Relaxed structures: Hf3Nb3C4

In Hf3Nb3C4 at 5 GPa, every Hf atom was replaced by Al or Zr. Each began in the structure of Hf3Nb3C4, and the atoms and the lattice relaxed at 5 GPa within its symmetry.

Al3Nb3C4 (P3m1), at 5 GPa, relaxed in r2SCAN (VASP):
{"group": "P3m1", "cell": {"a": 3.114, "c": 14.589}, "sites": [["Al", "1b", "1/3", "2/3", 0.9848], ["Al", "1c", "2/3", "1/3", 0.6675], ["Al", "1c", "2/3", "1/3", 0.8446], ["C", "1a", 0, 0, 0.6019], ["C", "1a", 0, 0, 0.9081], ["C", "1c", "2/3", "1/3", 0.0779], ["C", "1c", "2/3", "1/3", 0.4187], ["Nb", "1a", 0, 0, 0.1512], ["Nb", "1a", 0, 0, 0.3383], ["Nb", "1b", "1/3", "2/3", 0.507]]}

Al3Nb3C4 (P3m1), at 5 GPa, relaxed in PBEsol (VASP):
{"group": "P3m1", "cell": {"a": 3.093, "c": 14.564}, "sites": [["Al", "1b", "1/3", "2/3", 0.9861], ["Al", "1c", "2/3", "1/3", 0.6672], ["Al", "1c", "2/3", "1/3", 0.8446], ["C", "1a", 0, 0, 0.6003], ["C", "1a", 0, 0, 0.9084], ["C", "1c", "2/3", "1/3", 0.0777], ["C", "1c", "2/3", "1/3", 0.4184], ["Nb", "1a", 0, 0, 0.1523], ["Nb", "1a", 0, 0, 0.3385], ["Nb", "1b", "1/3", "2/3", 0.5064]]}

Zr3Nb3C4 (P3m1), at 5 GPa, relaxed in r2SCAN (VASP) (doubtful):
{"group": "P3m1", "cell": {"a": 3.228, "c": 15.73}, "sites": [["C", "1a", 0, 0, 0.5739], ["C", "1a", 0, 0, 0.918], ["C", "1c", "2/3", "1/3", 0.1001], ["C", "1c", "2/3", "1/3", 0.4081], ["Nb", "1a", 0, 0, 0.1679], ["Nb", "1a", 0, 0, 0.3407], ["Nb", "1b", "1/3", "2/3", 0.4923], ["Zr", "1b", "1/3", "2/3", 0.0067], ["Zr", "1c", "2/3", "1/3", 0.6514], ["Zr", "1c", "2/3", "1/3", 0.841]]}

Zr3Nb3C4 (P3m1), at 5 GPa, relaxed in PBEsol (VASP):
{"group": "P3m1", "cell": {"a": 3.19, "c": 15.672}, "sites": [["C", "1a", 0, 0, 0.5743], ["C", "1a", 0, 0, 0.9174], ["C", "1c", "2/3", "1/3", 0.0987], ["C", "1c", "2/3", "1/3", 0.4093], ["Nb", "1a", 0, 0, 0.1676], ["Nb", "1a", 0, 0, 0.3407], ["Nb", "1b", "1/3", "2/3", 0.493], ["Zr", "1b", "1/3", "2/3", 0.0063], ["Zr", "1c", "2/3", "1/3", 0.6527], ["Zr", "1c", "2/3", "1/3", 0.84]]}
